Computed properties of ZrCo2NiGe4 (Pm)

This crystal was built from ZrPt2NiGe4 (Pm; itself made from NiGe by substitution) by replacing Pt by Co.

How was it computed?
Structure relaxed by PBEsol in the program VASP. Relaxed separately: r2SCAN (VASP).

Computing times, on virtual CPUs of a shared server
Method | k-points | One run
PBEsol (VASP) | 7×10×6 | 3.1 min on 6 CPUs
r2SCAN (VASP) | 7×10×6 | 4.1 min on 8 CPUs
One run is the wall time to compute the 8-atom cell from scratch, at fixed geometry with those k-points, plus any analysis of its bands, orbitals and charges, which differs between methods.

The cell's proportions changed by 28% as it relaxed. The density of states is a broadened average over interpolated bands, and can be 20% or more from the value at the Fermi level itself. The properties listed below are for a state with no moment on Co or Ni.

What does the calculation predict?
Formation energy (eV/atom): PBEsol gives −0.288
Volume per atom (Å³): PBEsol gives 14.48, r2SCAN gives 14.83
Density of states at E_F (states/eV per atom): PBEsol gives 0.54, r2SCAN gives 0.52

It has no band gap in PBEsol. The machine-learned potential SevenNet-l3i5 has no result, as it relaxes the crystal to another structure.

Where are the atoms?
The crystal is monoclinic, Pm (No. 6), with a = 5.018 Å, b = 3.750 Å, c = 6.157 Å, β = 91.5°. Its sites are Ni 1b (0.166, 1/2, 0.949); Ge 1a (0.170, 0, 0.723), 1b (0.908, 1/2, 0.255), 1a (0.346, 0, 0.174), 1b (0.619, 1/2, 0.845); Zr 1a (0.693, 0, 0.518); Co 1b (0.266, 1/2, 0.519), 1a (0.832, 0, 0.015).